Relaxed structures from a DFT study of Ta on Al's site in Y3Al5O12 (Ia-3d)

They can include metastable forms and reference structures, such as a clean host or a free molecule. Learned potentials proposed many of the starting structures, and made any amorphous part.

A periodic cell (Al19O48TaY12, charge -2, atomic moments summing to 1.4 μB), relaxed in r2SCAN:
80
Lattice="6.0052 6.0052 -6.0052 6.0052 6.0052 6.0052 6.0052 -6.0052 -6.0052" pbc="T T T"
O 11.624 0.617 -10.24
Al 10.51 0.008 -9.018
O 13.229 2.409 -8.641
O 9.396 1.229 -8.41
Al 12.007 2.997 -7.515
O 8.43 3.381 -7.228
O 7.82 -0.395 -6.56
O 6.582 -4.185 -6.402
O 11.373 1.821 -6.364
O 12.627 4.224 -6.427
Al 9.039 -1.508 -5.999
Al 11.996 0.036 -5.981
Y 9 1.501 -6.021
Al 9.004 4.513 -6
Y 15.005 4.49 -6.006
Al 6.057 0.036 -5.944
O 6.665 1.802 -5.558
O 10.235 -0.364 -5.392
O 7.763 5.623 -5.442
O 13.839 6.371 -5.445
O 8.407 -2.612 -4.79
O 14.454 2.617 -4.827
O 9.583 3.405 -4.75
Y 6.018 -3 -4.532
Al 5.967 3.002 -4.502
Y 11.976 3.11 -4.493
O 11.76 5.478 -4.334
O 6.387 -0.638 -4.22
O 12.369 0.622 -4.2
O 9.344 7.224 -3.771
O 8.623 1.178 -3.625
O 15.407 4.78 -3.607
O 4.775 2.394 -3.361
O 7.175 3.564 -3.388
O 13.257 8.429 -3.42
Y 4.5 -0.005 -3.014
Al 7.507 -0.029 -3.006
Y 10.515 0.001 -3.005
Al 8.929 2.903 -2.984
Y 7.504 6.03 -2.983
Y 13.515 5.994 -3.032
O 13.256 3.55 -2.651
Ta 10.482 5.84 -2.733
O 4.796 -2.402 -2.65
O 10.74 2.336 -2.603
O 8.647 -1.225 -2.411
O 2.642 1.206 -2.408
O 9.088 4.589 -2.255
O 6.368 0.585 -1.819
O 5.611 5.43 -1.774
Al 11.979 3.034 -1.551
O 11.862 6.765 -1.648
Y 6.008 3.049 -1.509
Y 12.055 9.009 -1.503
O 9.632 8.656 -1.255
O 8.328 2.528 -1.198
O 3.607 3.375 -1.22
O 4.218 -0.376 -0.617
O 10.245 0.355 -0.608
O 11.377 4.299 -0.465
O 7.73 6.417 -0.531
Al 6.041 0.029 -0.05
Al 9.051 7.48 -0.064
Al 12.006 0.003 -0.008
Y 2.996 1.499 0.005
Al 9.041 1.489 0
Y 8.951 4.517 0.002
O 5.422 1.807 0.316
O 6.588 4.24 0.381
O 11.398 10.216 0.363
O 10.261 6.409 0.677
O 9.646 2.636 1.197
Al 6.009 2.99 1.482
O 8.63 4.791 2.408
O 4.801 3.591 2.614
Al 3.018 2.996 2.977
Al 9.021 2.999 2.986
Al 7.504 6.019 2.994
Al 9.013 8.991 2.978
O 6.385 5.41 4.212

A periodic cell (Al19O48TaY12, charge -1, atomic moments summing to 0.8 μB), relaxed in r2SCAN:
80
Lattice="6.0052 6.0052 -6.0052 6.0052 6.0052 6.0052 6.0052 -6.0052 -6.0052" pbc="T T T"
O 11.615 0.584 -10.242
Al 10.519 -0.007 -9.004
O 13.191 2.427 -8.623
O 9.416 1.226 -8.409
Al 11.984 3.006 -7.501
O 8.427 3.364 -7.222
O 7.841 -0.383 -6.563
O 6.596 -4.229 -6.381
O 11.388 1.802 -6.356
O 12.643 4.211 -6.416
Al 9.048 -1.508 -5.989
Al 6.059 -0.01 -5.953
Al 12.01 0.011 -5.986
Y 9.009 1.502 -5.998
Al 9.014 4.499 -6.005
Y 15.013 4.488 -6.004
O 6.638 1.779 -5.587
O 10.246 -0.367 -5.38
O 7.768 5.596 -5.436
O 13.846 6.372 -5.44
O 8.384 -2.594 -4.787
O 14.433 2.626 -4.781
O 9.612 3.41 -4.751
Y 6.016 -3.023 -4.502
Al 5.978 2.984 -4.502
Y 12.036 3.028 -4.49
O 11.859 5.339 -4.294
O 6.382 -0.616 -4.203
O 12.387 0.611 -4.201
O 9.164 7.273 -3.689
O 8.643 1.199 -3.61
O 15.421 4.764 -3.594
O 4.78 2.373 -3.36
O 7.185 3.563 -3.379
O 13.259 8.422 -3.397
Al 3.017 -3 -3.013
Al 8.967 -2.975 -3.007
Y 4.507 -0.008 -2.999
Al 7.513 -0.008 -2.999
Y 10.516 -0.008 -3
Al 3.017 2.985 -2.985
Al 8.966 2.961 -2.99
Y 7.456 5.998 -2.999
Ta 10.533 5.997 -2.999
Y 13.587 5.998 -2.998
O 4.78 -2.388 -2.638
O 10.777 2.395 -2.614
O 13.259 3.573 -2.601
O 8.644 -1.214 -2.387
O 2.638 1.198 -2.387
O 9.163 4.722 -2.308
O 6.382 0.601 -1.795
O 5.61 5.406 -1.761
O 11.858 6.657 -1.703
Y 6.016 3.007 -1.493
Al 12.009 3.004 -1.503
Y 12.037 8.967 -1.51
O 8.383 2.579 -1.211
O 3.629 3.359 -1.196
O 9.611 8.587 -1.246
O 4.239 -0.387 -0.596
O 10.247 0.352 -0.618
O 7.768 6.399 -0.562
O 11.415 4.234 -0.384
Al 6.059 -0.005 -0.045
Y 2.976 1.489 0.025
Al 9.047 1.492 -0.009
Y 8.981 4.502 -0.016
Al 9.013 7.496 0.008
Al 12.01 11.985 -0.012
O 5.41 1.756 0.392
O 6.596 4.215 0.383
O 11.388 10.194 0.358
O 10.245 6.378 0.604
O 9.634 2.631 1.203
Al 6.004 2.987 1.51
O 8.643 4.792 2.395
O 4.772 3.595 2.622
Al 7.511 5.998 3.006
O 6.382 5.38 4.208

A periodic cell (Al19O48TaY12, charge -1, atomic moments summing to 2.1 μB), relaxed in r2SCAN:
80
Lattice="6.0052 6.0052 -6.0052 6.0052 6.0052 6.0052 6.0052 -6.0052 -6.0052" pbc="T T T"
O 11.629 0.616 -10.234
Al 10.517 -0.001 -9.012
O 13.234 2.4 -8.636
O 9.395 1.22 -8.409
Al 12.013 2.994 -7.508
O 8.429 3.364 -7.22
O 7.835 -0.389 -6.559
O 6.595 -4.198 -6.385
O 11.378 1.811 -6.359
O 12.635 4.213 -6.408
Al 9.044 -1.515 -5.994
Al 12.001 0.022 -5.977
Y 9.01 1.498 -6.009
Al 9.009 4.501 -5.995
Y 15.016 4.482 -6.01
Al 6.009 5.998 -6.003
Al 6.067 0.028 -5.943
O 6.665 1.799 -5.563
O 10.24 -0.37 -5.382
O 7.771 5.612 -5.427
O 13.853 6.356 -5.425
O 8.405 -2.623 -4.788
O 14.447 2.618 -4.822
O 9.591 3.388 -4.748
Y 6.024 -3.003 -4.515
Al 5.972 2.994 -4.496
Y 11.982 3.074 -4.507
O 11.785 5.458 -4.3
O 6.387 -0.644 -4.214
O 12.364 0.623 -4.192
O 9.352 7.216 -3.775
O 8.635 1.168 -3.619
O 15.406 4.775 -3.604
O 4.775 2.382 -3.358
O 7.177 3.555 -3.377
O 13.262 8.42 -3.407
Al 3.023 -3.008 -3.011
Y 4.505 -0.004 -3.001
Al 7.511 -0.037 -2.998
Y 10.518 -0.01 -2.995
Al 8.928 2.897 -2.979
Y 7.489 6.027 -2.975
Y 13.541 6.001 -3.034
O 13.237 3.571 -2.655
Ta 10.464 5.862 -2.718
O 4.803 -2.407 -2.645
O 10.758 2.358 -2.617
O 8.655 -1.232 -2.403
O 2.636 1.206 -2.403
O 9.083 4.589 -2.249
O 6.372 0.576 -1.808
O 5.616 5.416 -1.769
O 11.896 6.751 -1.667
Y 6.006 3.026 -1.504
Al 11.996 3.007 -1.533
Y 12.061 9.014 -1.496
O 8.336 2.526 -1.188
O 3.607 3.365 -1.217
O 9.643 8.648 -1.247
O 4.223 -0.384 -0.604
O 10.252 0.35 -0.61
O 11.395 4.287 -0.467
O 7.737 6.402 -0.529
Al 9.05 7.475 -0.054
Al 6.045 0.016 -0.032
Y 3.004 1.488 0.003
Al 9.047 1.482 0.008
Y 8.947 4.504 0.023
O 5.43 1.795 0.327
O 6.596 4.229 0.383
O 11.399 10.209 0.366
O 10.26 6.387 0.665
O 9.654 2.639 1.2
Al 6.015 2.982 1.49
O 8.638 4.789 2.413
O 4.807 3.586 2.626
Al 3.02 2.992 2.982
Al 7.506 6.012 2.999
Al 9.012 8.988 2.985
O 6.386 5.397 4.216

A periodic cell (Al19O48TaY12, charge +1, atomic moments summing to 0.7 μB), relaxed in r2SCAN:
80
Lattice="6.0052 6.0052 -6.0052 6.0052 6.0052 6.0052 6.0052 -6.0052 -6.0052" pbc="T T T"
O 11.622 0.601 -10.24
Al 10.52 0 -9.01
Al 9.018 3.004 -9.005
O 13.204 2.406 -8.647
O 9.41 1.222 -8.398
Al 11.994 3.009 -7.511
O 8.414 3.361 -7.217
O 7.828 -0.359 -6.587
O 6.597 -4.218 -6.391
O 11.388 1.801 -6.368
O 12.62 4.221 -6.396
Al 9.035 -1.498 -5.998
Al 12.002 0.009 -5.993
Y 9.015 1.51 -5.983
Al 9 4.511 -6.015
Y 15.018 4.495 -6.031
Al 6.053 -0.02 -5.932
O 6.615 1.784 -5.619
O 10.237 -0.363 -5.381
O 7.765 5.62 -5.427
O 13.833 6.364 -5.428
O 8.394 -2.621 -4.802
O 14.419 2.644 -4.798
O 9.612 3.44 -4.746
Y 5.997 -3.008 -4.513
Al 5.989 2.996 -4.504
Y 12.038 2.979 -4.511
O 11.786 5.42 -4.284
O 6.379 -0.621 -4.201
O 12.379 0.624 -4.208
O 9.218 7.213 -3.722
O 8.642 1.213 -3.614
O 15.415 4.783 -3.617
O 4.782 2.386 -3.37
O 7.198 3.599 -3.368
O 13.236 8.388 -3.371
Al 8.97 -2.967 -3.019
Y 4.5 0 -3.005
Al 7.513 0 -3.005
Y 10.516 0 -3.006
Al 3.013 3 -3.01
Al 8.97 2.967 -2.991
Y 7.416 6.006 -3.005
Ta 10.536 6.005 -3.005
Y 13.649 6.005 -3.005
O 4.782 -2.386 -2.64
O 10.781 2.429 -2.637
O 13.235 3.622 -2.639
O 8.642 -1.213 -2.396
O 2.627 1.216 -2.407
O 9.218 4.797 -2.287
O 6.379 0.621 -1.809
O 5.617 5.403 -1.775
O 11.785 6.59 -1.725
Y 5.997 3.007 -1.495
Al 12.012 3.014 -1.511
Y 12.039 9.031 -1.5
O 9.611 8.571 -1.263
O 8.393 2.62 -1.208
O 3.612 3.378 -1.222
O 4.223 -0.36 -0.592
O 10.237 0.362 -0.629
O 7.765 6.39 -0.583
O 11.407 4.236 -0.386
Al 6.053 0.019 -0.078
Y 2.947 1.51 -0.06
Al 9.035 1.498 -0.012
Al 8.999 7.498 0.005
Y 8.951 4.494 0.056
O 5.402 1.769 0.382
O 6.596 4.218 0.382
O 11.388 10.209 0.357
O 10.229 6.365 0.588
O 9.618 2.627 1.217
Al 6.007 2.991 1.507
O 8.632 4.789 2.402
O 4.776 3.577 2.632
Al 7.502 6.005 3
O 6.374 5.381 4.204
Al 5.997 5.996 5.989

A periodic cell (Al19O48TaY12, charge -2), relaxed in r2SCAN:
80
Lattice="6.0052 6.0052 -6.0052 6.0052 6.0052 6.0052 6.0052 -6.0052 -6.0052" pbc="T T T"
O 11.57 0.832 -10.116
Al 10.523 -0.047 -9.003
O 13.211 2.403 -8.65
O 9.38 1.176 -8.399
Al 11.971 2.978 -7.538
O 8.535 3.32 -7.286
O 7.797 -0.36 -6.597
O 6.693 -4.163 -6.384
O 11.405 1.777 -6.375
O 12.512 4.21 -6.39
Y 14.832 4.47 -6.117
Al 9.019 -1.48 -6.011
Al 6.013 0.05 -5.989
Y 9.001 1.51 -5.985
Al 8.846 4.484 -5.975
Al 11.939 5.992 -6.002
Ta 6.049 5.666 -5.793
O 6.64 1.808 -5.588
O 10.231 -0.366 -5.393
O 13.735 6.376 -5.4
O 7.998 5.872 -5.223
O 8.439 -2.608 -4.789
O 14.35 2.622 -4.809
O 9.597 3.378 -4.774
Al 6.115 3.303 -4.556
Y 6.059 -2.992 -4.53
Y 11.977 3.004 -4.501
O 6.386 -0.579 -4.226
O 12.364 0.606 -4.212
O 11.619 5.405 -4.209
O 8.706 1.181 -3.585
O 15.347 4.812 -3.641
O 9.431 7.248 -3.608
O 4.839 2.498 -3.408
O 13.248 8.388 -3.393
O 7.33 3.489 -3.214
Al 3.043 -3.026 -3.027
Y 10.525 -0.054 -2.965
Y 4.518 0.019 -3.027
Al 7.51 0.024 -3.017
Al 9.052 2.976 -2.956
Y 7.491 5.936 -2.994
Al 10.512 6.031 -2.975
Y 13.515 6.014 -3.007
Al 9.012 8.969 -3.001
O 4.811 -2.382 -2.691
O 13.229 3.627 -2.657
O 10.823 2.398 -2.615
O 2.67 1.243 -2.456
O 8.603 -1.23 -2.426
O 9.417 4.796 -2.357
O 6.364 0.592 -1.789
O 5.63 5.382 -1.758
O 11.668 6.611 -1.771
Y 6.017 2.993 -1.527
Al 12.044 3.02 -1.497
Y 12.126 9.021 -1.435
O 9.476 8.545 -1.284
O 8.446 2.612 -1.171
O 3.611 3.42 -1.243
O 4.153 -0.391 -0.626
O 10.131 0.329 -0.629
O 7.778 6.332 -0.557
O 11.418 4.234 -0.37
Al 8.986 1.476 0.039
Y 3.074 1.554 -0.01
Y 9.025 4.488 0
Al 6.003 5.988 0.01
Al 8.992 7.495 -0.003
O 10.888 9.993 0.158
O 5.391 1.788 0.368
O 6.599 4.2 0.384
O 10.223 6.382 0.607
O 9.598 2.627 1.217
Al 6.001 2.994 1.522
O 8.666 4.803 2.364
O 4.804 3.626 2.658
Al 9.048 9.038 2.946
Al 7.546 6.027 2.952
O 6.46 5.351 4.153

A periodic cell (Al39O96TaY24, charge +2), relaxed in r2SCAN:
160
Lattice="0 0 -12.0104 0 12.0104 0 12.0104 0 0" pbc="T T T"
Y 3.125 1.541 -11.99
Al 8.934 1.533 -11.987
Y 8.996 4.518 -12.006
O 5.407 1.796 -11.64
O 6.617 4.221 -11.642
O 0.611 7.776 -11.648
O 11.406 10.168 -11.63
O 7.775 0.363 -11.4
O 4.217 5.636 -11.402
O 10.229 6.378 -11.405
O 1.842 11.63 -11.407
O 9.633 2.621 -10.795
O 2.39 3.372 -10.797
O 8.399 8.637 -10.803
O 3.621 9.37 -10.795
Al 6.013 3.017 -10.504
Y 0.019 3.126 -10.47
Al 0.023 8.935 -10.478
Y 5.997 8.985 -10.498
O 11.63 0.604 -10.168
O 0.369 5.408 -10.215
O 6.372 6.61 -10.223
O 5.633 11.405 -10.23
O 3.372 1.213 -9.62
O 8.644 4.789 -9.616
O 2.627 7.228 -9.614
O 9.389 10.796 -9.634
O 7.228 2.396 -9.384
O 4.788 3.606 -9.38
O 10.794 8.39 -9.37
O 1.215 9.633 -9.39
Al 4.513 0.001 -9.009
Al 3.011 3.011 -8.999
Al 9.004 3.008 -9.004
Al 1.506 6.014 -8.994
Y 4.506 6.006 -8.997
Al 7.504 6.001 -9.008
Y 10.498 6.013 -8.984
Al 3.006 9.005 -9.003
Al 9.002 9.004 -9.005
Y 7.492 12.006 -8.996
Y 1.54 0.02 -8.885
Al 10.477 11.987 -8.935
O 1.213 2.39 -8.638
O 10.803 3.612 -8.636
O 4.788 8.407 -8.635
O 7.222 9.617 -8.644
O 9.37 1.216 -8.39
O 2.63 4.789 -8.405
O 8.635 7.222 -8.406
O 3.373 10.803 -8.399
O 5.636 0.608 -7.794
O 6.374 5.397 -7.793
O 0.368 6.617 -7.789
O 11.648 11.399 -7.775
Al 0.001 3.001 -7.497
Y 6.005 3.013 -7.504
Y 0.004 8.996 -7.492
Al 6.009 9.008 -7.505
O 3.605 2.63 -7.222
O 8.406 3.375 -7.222
O 2.393 8.644 -7.222
O 9.614 9.384 -7.228
O 1.795 0.37 -6.603
O 10.223 5.638 -6.609
O 4.217 6.376 -6.613
O 7.789 11.642 -6.617
O 11.405 1.781 -6.377
O 0.608 4.217 -6.375
O 6.613 7.794 -6.375
O 5.4 10.223 -6.373
Al 0 0 -6.005
Al 6.005 0 -6.005
Al 3.016 1.506 -5.997
Y 8.984 1.513 -6.013
Y 3.012 4.506 -6.005
Al 9.008 4.506 -6.001
Al 0 6.005 -6.005
Al 6.005 6.005 -6.005
Al 3.002 7.505 -6.009
Y 8.997 7.505 -6.005
Y 3.026 10.498 -5.998
Al 8.993 10.505 -6.014
O 6.61 1.788 -5.638
O 5.397 4.217 -5.635
O 11.402 7.794 -5.635
O 0.605 10.23 -5.633
O 4.221 0.369 -5.394
O 7.793 5.635 -5.397
O 1.787 6.373 -5.401
O 10.215 11.641 -5.407
O 2.395 2.627 -4.783
O 9.616 3.367 -4.789
O 3.603 8.635 -4.789
O 8.405 9.381 -4.788
Al 6.001 3.002 -4.506
Y 12.006 3.015 -4.518
Y 6.005 8.998 -4.506
Al 12.009 9.009 -4.513
O 0.362 0.611 -4.235
O 11.642 5.394 -4.221
O 5.635 6.614 -4.217
O 6.374 11.403 -4.217
O 8.637 1.208 -3.611
O 3.375 4.789 -3.604
O 9.38 7.222 -3.606
O 2.64 10.795 -3.621
O 4.788 2.394 -3.367
O 7.222 3.604 -3.376
O 1.207 8.399 -3.374
O 10.797 9.62 -3.372
Al 1.533 0.024 -3.076
Y 10.47 11.991 -3.125
Y 4.518 0.005 -3.014
Al 7.497 -0.001 -3.001
Al 3.008 3.007 -3.006
Al 9.004 3.006 -3.008
Y 1.512 5.997 -3.026
Al 4.506 6.009 -3.002
Y 7.504 6.005 -3.013
Al 10.504 5.997 -3.017
Al 3.006 9.003 -3.006
Al 8.999 8.999 -3.011
O 10.795 2.377 -2.62
O 1.216 3.621 -2.64
O 7.222 8.405 -2.63
O 4.782 9.615 -2.627
O 2.62 1.215 -2.377
O 9.383 4.783 -2.396
O 3.366 7.222 -2.394
O 8.638 10.797 -2.39
O 6.377 0.606 -1.781
O 5.637 5.4 -1.788
O 11.64 6.603 -1.796
O 0.38 11.407 -1.842
Y 6.013 3.026 -1.513
Al 11.987 3.076 -1.533
Y 11.99 8.885 -1.541
Al 5.997 8.994 -1.506
O 8.389 2.64 -1.216
O 3.611 3.374 -1.208
O 9.62 8.638 -1.213
O 2.377 9.39 -1.215
O 10.168 0.381 -0.604
O 1.781 5.633 -0.606
O 7.793 6.375 -0.608
O 4.235 11.648 -0.611
O 0.604 1.842 -0.38
O 11.399 4.235 -0.363
O 5.393 7.789 -0.369
O 6.603 10.215 -0.37
Ta 0 0 0
Al 6.005 0 0
Al 3.001 4.514 0.001
Al 0 6.005 0
Al 6.005 6.005 0
Y 3.014 7.493 -0.004
Al 9.009 7.497 -0.001
Al 3.075 10.477 -0.023
Y 8.885 10.47 -0.02

A periodic cell (Al39O96TaY24, atomic moments summing to 1.5 μB), relaxed in r2SCAN:
160
Lattice="0 0 -12.0104 0 12.0104 0 12.0104 0 0" pbc="T T T"
Ta 0.148 0.068 -11.973
Y 2.931 1.468 -11.993
Y 9 4.52 -12.004
Al 3.126 10.432 -12.007
O 5.398 1.781 -11.639
O 6.603 4.218 -11.641
O 0.627 7.763 -11.644
O 11.396 10.134 -11.631
O 7.788 0.369 -11.403
O 4.216 5.622 -11.417
O 10.222 6.406 -11.394
O 1.954 11.431 -11.2
O 9.607 2.634 -10.804
O 2.403 3.382 -10.78
O 8.404 8.649 -10.797
O 3.682 9.295 -10.791
Al 5.993 3 -10.512
Y 0.041 3.057 -10.508
Al 0.021 8.947 -10.487
Y 6.013 8.984 -10.504
O 0.371 5.402 -10.219
O 6.372 6.607 -10.227
O 5.624 11.397 -10.232
O 11.573 0.66 -10.107
O 3.383 1.231 -9.585
O 8.636 4.794 -9.618
O 2.637 7.205 -9.607
O 9.373 10.794 -9.603
O 7.216 2.399 -9.384
O 4.793 3.62 -9.373
O 10.793 8.388 -9.362
O 1.218 9.562 -9.353
Y 1.516 0.038 -8.967
Al 3.013 3.007 -9.001
Al 9.003 3.004 -9.017
Al 1.504 6.001 -8.997
Y 4.502 6.001 -9.004
Al 7.502 6.005 -9.01
Y 10.503 6.01 -9.004
Al 3.01 8.992 -9.001
Al 9.006 9.006 -9.006
Al 4.5 12.006 -9.012
Y 7.487 12.008 -9.016
Al 10.466 11.996 -8.925
O 1.225 2.419 -8.624
O 10.791 3.612 -8.648
O 4.797 8.387 -8.62
O 7.219 9.612 -8.636
O 9.342 1.217 -8.372
O 2.635 4.79 -8.389
O 8.63 7.222 -8.404
O 3.374 10.787 -8.401
O 5.636 0.598 -7.796
O 6.375 5.405 -7.792
O 0.368 6.608 -7.791
O 11.636 11.383 -7.767
Y 6.002 3.008 -7.511
Al 12.002 3.008 -7.515
Y 0.007 9.006 -7.499
Al 6.008 9.005 -7.5
O 3.618 2.637 -7.214
O 8.394 3.382 -7.231
O 2.404 8.632 -7.21
O 9.609 9.381 -7.22
O 1.79 0.371 -6.604
O 10.217 5.644 -6.618
O 4.22 6.371 -6.605
O 7.785 11.639 -6.61
O 11.397 1.784 -6.394
O 0.592 4.223 -6.382
O 6.615 7.794 -6.367
O 5.4 10.22 -6.371
Al 6.001 -0.001 -6.007
Al 12.007 -0.001 -6.007
Al 3.009 1.504 -6.006
Y 8.99 1.511 -6.01
Y 3.007 4.502 -6.009
Al 9 4.512 -6.018
Al 6.006 6.006 -6.005
Al 12.005 6.01 -6.01
Al 3.008 7.502 -6
Y 9.004 7.512 -6.007
Y 3.013 10.501 -6.01
Al 8.998 10.51 -6.006
O 6.609 1.789 -5.642
O 5.402 4.22 -5.639
O 11.407 7.795 -5.635
O 0.609 10.229 -5.624
O 4.219 0.37 -5.405
O 7.792 5.641 -5.402
O 1.787 6.372 -5.401
O 10.213 11.645 -5.401
O 2.39 2.634 -4.798
O 9.599 3.378 -4.807
O 3.614 8.631 -4.785
O 8.395 9.381 -4.793
Al 6 3.003 -4.509
Y 12.002 3.006 -4.535
Al 0 9.011 -4.504
Y 6.002 9.009 -4.501
O 0.358 0.62 -4.239
O 11.629 5.41 -4.231
O 5.638 6.611 -4.217
O 6.37 11.408 -4.218
O 8.632 1.22 -3.615
O 3.379 4.789 -3.619
O 9.37 7.228 -3.62
O 2.654 10.791 -3.627
O 4.784 2.395 -3.381
O 7.212 3.612 -3.379
O 1.217 8.407 -3.373
O 10.787 9.606 -3.379
Al 1.519 0.002 -3.069
Y 4.508 0.012 -2.997
Al 7.503 0.003 -3.008
Y 10.492 0.005 -3.042
Al 2.994 3.005 -3.008
Al 8.99 3.017 -3.017
Y 1.507 6.009 -3.028
Al 4.507 6 -3.007
Y 7.504 6.005 -3.006
Al 10.502 6.019 -3.02
Al 3.012 9.004 -3.002
Al 9.002 9.009 -3.011
O 10.776 2.439 -2.666
O 1.198 3.667 -2.687
O 7.224 8.401 -2.639
O 4.796 9.607 -2.629
O 2.613 1.219 -2.428
O 9.375 4.803 -2.413
O 3.371 7.211 -2.402
O 8.636 10.795 -2.41
O 0.383 11.341 -1.885
O 6.385 0.612 -1.789
O 5.637 5.393 -1.793
O 11.64 6.624 -1.803
Al 11.951 3.157 -1.571
Y 5.981 3 -1.499
Al 6.015 9.001 -1.503
Y 12.002 8.954 -1.514
O 8.384 2.662 -1.223
O 3.594 3.355 -1.226
O 9.607 8.642 -1.224
O 2.421 9.363 -1.212
O 10.167 0.405 -0.678
O 1.778 5.61 -0.614
O 7.793 6.379 -0.606
O 4.234 11.633 -0.64
O 0.598 1.996 -0.467
O 11.35 4.291 -0.378
O 5.412 7.779 -0.384
O 6.617 10.218 -0.37
Al 6.001 0.005 -0.004
Al 8.97 1.525 -0.012
Al 3.002 4.482 -0.009
Al 6.004 5.998 -0.006
Al 12.004 6.017 0
Y 3.007 7.471 -0.006
Al 9.002 7.517 -0.002
Y 8.997 10.514 -0.008

A periodic cell (Al39O96TaY24, charge -1, atomic moments summing to 0.8 μB), relaxed in r2SCAN:
160
Lattice="0 0 -12.0104 0 12.0104 0 12.0104 0 0" pbc="T T T"
Al 8.95 1.519 -11.996
Y 9.014 4.504 -12.002
Y 2.968 1.48 -11.925
Ta 0.117 0.089 -11.806
O 0.62 7.776 -11.661
O 5.41 1.787 -11.635
O 6.603 4.219 -11.642
O 11.347 10.147 -11.613
O 1.994 11.446 -11.47
O 7.766 0.36 -11.386
O 4.227 5.627 -11.426
O 10.228 6.388 -11.402
O 9.524 2.663 -10.797
O 2.431 3.412 -10.775
O 8.407 8.632 -10.794
O 3.685 9.304 -10.823
Y 0.086 2.962 -10.517
Al 5.996 3.009 -10.507
Al 0.001 8.947 -10.497
Y 6.013 8.982 -10.508
O 0.38 5.414 -10.228
O 6.373 6.609 -10.226
O 5.608 11.391 -10.233
O 11.298 0.809 -10.085
O 3.405 1.24 -9.598
O 8.627 4.801 -9.607
O 2.643 7.206 -9.624
O 9.339 10.783 -9.575
O 7.197 2.399 -9.368
O 4.795 3.63 -9.37
O 10.789 8.384 -9.36
O 1.225 9.557 -9.401
Y 1.44 0.052 -9.171
Al 3.009 3.006 -8.997
Al 8.993 3.005 -9.008
Al 1.507 6 -9.007
Y 4.502 6 -9.008
Al 7.503 6.012 -9.003
Y 10.513 5.981 -9.013
Al 3.004 9.005 -9.024
Al 9 9 -8.997
Al 4.476 11.995 -9.009
Y 7.46 12.002 -9.006
Al 10.405 11.999 -8.868
O 1.241 2.435 -8.603
O 10.779 3.602 -8.642
O 4.787 8.386 -8.632
O 7.205 9.598 -8.638
O 2.643 4.8 -8.382
O 8.635 7.22 -8.396
O 3.357 10.777 -8.423
O 9.273 1.213 -8.311
O 5.62 0.587 -7.792
O 6.372 5.41 -7.79
O 0.372 6.601 -7.795
O 11.62 11.368 -7.778
Y 5.998 3.002 -7.51
Al 11.997 3.001 -7.52
Y 0.016 9.023 -7.516
Al 5.994 9.001 -7.505
O 3.627 2.639 -7.212
O 8.379 3.391 -7.219
O 2.393 8.627 -7.229
O 9.602 9.378 -7.213
O 1.775 0.376 -6.587
O 10.219 5.639 -6.616
O 4.221 6.372 -6.607
O 7.773 11.622 -6.595
O 11.389 1.781 -6.393
O 0.59 4.218 -6.38
O 6.609 7.793 -6.374
O 5.39 10.216 -6.376
Al 2.997 1.499 -6.016
Y 8.981 1.505 -5.996
Y 3.004 4.498 -6.01
Al 9.002 4.511 -6.014
Al 6.007 6.007 -6.007
Al 12.007 6.005 -6.016
Al 3.003 7.504 -6.015
Y 9.011 7.51 -6.011
Y 2.989 10.52 -6.047
Al 9.001 10.509 -5.996
Al 0.005 12.008 -6.017
Al 5.994 12.003 -6.007
O 6.604 1.784 -5.64
O 5.407 4.221 -5.637
O 11.406 7.794 -5.646
O 0.609 10.221 -5.631
O 4.218 0.371 -5.413
O 7.794 5.643 -5.401
O 1.788 6.37 -5.408
O 10.215 11.642 -5.397
O 2.394 2.634 -4.802
O 9.6 3.377 -4.804
O 3.615 8.632 -4.807
O 8.401 9.373 -4.787
Al 6.002 3.001 -4.51
Y 12.005 2.994 -4.539
Al 0 9.004 -4.512
Y 6.006 9.008 -4.51
O 0.357 0.61 -4.221
O 11.633 5.407 -4.233
O 5.642 6.607 -4.222
O 6.375 11.403 -4.218
O 8.642 1.215 -3.611
O 3.383 4.777 -3.626
O 9.381 7.222 -3.618
O 2.658 10.784 -3.627
O 4.791 2.392 -3.382
O 7.216 3.608 -3.383
O 1.219 8.395 -3.388
O 10.797 9.602 -3.377
Y 4.509 0.014 -3.004
Y 10.521 0.007 -2.99
Al 2.997 2.991 -3.007
Al 8.995 3.01 -3.013
Y 1.508 6.003 -3.027
Al 4.513 5.985 -3.017
Y 7.511 6.003 -3.009
Al 10.511 6.01 -3.015
Al 3.02 8.988 -3.033
Al 9.014 9.005 -3.008
Al 1.517 11.997 -3.04
Al 7.515 12.009 -3.01
O 10.775 2.43 -2.668
O 1.207 3.656 -2.692
O 7.233 8.392 -2.644
O 4.808 9.592 -2.642
O 2.629 1.208 -2.431
O 9.376 4.798 -2.412
O 3.378 7.194 -2.427
O 8.644 10.79 -2.408
O 6.405 0.62 -1.794
O 5.644 5.389 -1.799
O 11.646 6.61 -1.802
O 0.407 11.333 -1.836
Al 11.972 3.114 -1.576
Y 5.989 2.993 -1.5
Y 0.018 8.998 -1.512
Al 6.026 8.992 -1.511
O 2.457 9.314 -1.255
O 8.388 2.648 -1.226
O 3.602 3.36 -1.229
O 9.61 8.637 -1.222
O 4.3 11.625 -0.673
O 10.147 0.388 -0.623
O 1.786 5.612 -0.622
O 7.796 6.376 -0.608
O 0.634 1.896 -0.549
O 11.374 4.247 -0.384
O 5.417 7.776 -0.39
O 6.628 10.206 -0.373
Al 3.192 10.407 -0.093
Al 6.012 0.004 -0.008
Al 3.012 4.489 -0.018
Al 0 5.998 -0.003
Al 6.012 5.997 -0.009
Y 3.005 7.464 -0.013
Al 9.012 7.507 -0.004
Y 8.984 10.508 0.001
